Relaxed structures: In2S

One point defect at a time was put into In2S: S vacancy; In vacancy (3-fold site); In interstitial. The perfect cell has 24 atoms. Its lattice was held, and the atoms relaxed.

In2S (R-3m), relaxed in PBEsol:
{"group": "R-3m", "cell": {"a": 3.837, "c": 34.094}, "sites": [["In", "6c", 0, 0, 0.1349], ["In", "6c", 0, 0, 0.2989], ["S", "6c", 0, 0, 0.4219]]}

A neutral S vacancy in In2S (R-3m), 24-atom cell, relaxed in PBEsol:
{"group": "R3m", "cell": {"a": 7.674, "c": 34.094}, "sites": [["In", "3a", 0, 0, 0.1352], ["In", "3a", 0, 0, 0.2936], ["In", "3a", 0, 0, 0.7015], ["In", "3a", 0, 0, 0.8584], ["In", "9b", 0.0402, 0.5201, 0.1283], ["In", "9b", 0.1739, 0.3479, 0.2014], ["In", "9b", 0.1776, 0.3552, 0.6356], ["In", "9b", 0.1885, 0.3769, 0.0384], ["S", "3a", 0, 0, 0.5901], ["S", "9b", 0.0115, 0.5058, 0.5784], ["S", "9b", 0.1696, 0.3392, 0.751]]}

A neutral In vacancy (3-fold site) in In2S (R-3m), 24-atom cell, relaxed in PBEsol:
{"group": "R3m", "cell": {"a": 7.674, "c": 34.094}, "sites": [["In", "3a", 0, 0, 0.3011], ["In", "3a", 0, 0, 0.7048], ["In", "3a", 0, 0, 0.8674], ["In", "9b", 0.0007, 0.5004, 0.1339], ["In", "9b", 0.0133, 0.5067, 0.2981], ["In", "9b", 0.0154, 0.5077, 0.7031], ["In", "9b", 0.0264, 0.5132, 0.8631], ["S", "3a", 0, 0, 0.4183], ["S", "3a", 0, 0, 0.5752], ["S", "9b", 0.0034, 0.5017, 0.5822], ["S", "9b", 0.0093, 0.5046, 0.4192]]}

A neutral In interstitial in In2S (R-3m), 24-atom cell, relaxed in PBEsol:
25
Lattice="7.674 0 0 -3.837 -6.6459 0 -3.837 2.2153 -11.3647" pbc="T T T"
In -5.292 -3.348 -10.141
In -0.163 -0.254 -10.141
In -3.894 0.389 -10.133
In -1.848 -3.277 -9.698
S -1.843 1.154 -8.252
S 0.129 -2.195 -8.172
S -3.769 -2.104 -8.171
S 1.942 1.12 -8.175
In -3.824 -4.362 -6.666
In 0.087 -4.449 -6.671
In -1.793 -1.017 -6.668
In 1.99 -1.059 -6.616
In -1.842 -3.275 -4.654
In 1.948 -3.267 -4.563
In 3.927 0.008 -4.562
In 0.101 0.083 -4.559
S 1.991 -5.488 -3.163
S -1.804 -5.473 -3.144
S 3.907 -2.211 -3.146
S 0.04 -2.141 -3.143
In 2.002 -1.065 -1.289
In -1.836 -3.292 -1.04
In 3.81 -5.552 -0.802
In 1.137 -3.902 -0.816
In 4.897 -0.405 -0.818
